Relaxed structures: ZrO2

Biaxial strain was applied to ZrO2 in the (001) plane. Positive strain is tensile. The atoms and the rest of the lattice relaxed, so that the only stress is the imposed one.

ZrO2 (P42/nmc), +1.2% biaxial strain in the (001) plane, relaxed in PBEsol (Quantum ESPRESSO):
{"group": "P4_2/nmc", "origin": 2, "cell": {"a": 3.628, "c": 5.154}, "sites": [["O", "4d", 0.25, 0.25, 0.0506], ["Zr", "2b", 0.25, 0.75, 0.75]]}

ZrO2 (P42/nmc), +2.4% biaxial strain in the (001) plane, relaxed in PBEsol (Quantum ESPRESSO):
{"group": "P4_2/nmc", "origin": 2, "cell": {"a": 3.671, "c": 5.132}, "sites": [["O", "4d", 0.25, 0.25, 0.0527], ["Zr", "2b", 0.25, 0.75, 0.75]]}

ZrO2 (P42/nmc), +3.6% biaxial strain in the (001) plane, relaxed in PBEsol (Quantum ESPRESSO):
{"group": "P4_2/nmc", "origin": 2, "cell": {"a": 3.714, "c": 5.115}, "sites": [["O", "4d", 0.25, 0.25, 0.0555], ["Zr", "2b", 0.25, 0.75, 0.75]]}

ZrO2 (P42/nmc), +3.6% biaxial strain in the (001) plane, other dimensions held, relaxed in PBEsol (Quantum ESPRESSO):
{"group": "P4_2/nmc", "origin": 2, "cell": {"a": 3.714, "c": 5.178}, "sites": [["O", "4d", 0.25, 0.25, 0.0593], ["Zr", "2b", 0.25, 0.75, 0.75]]}
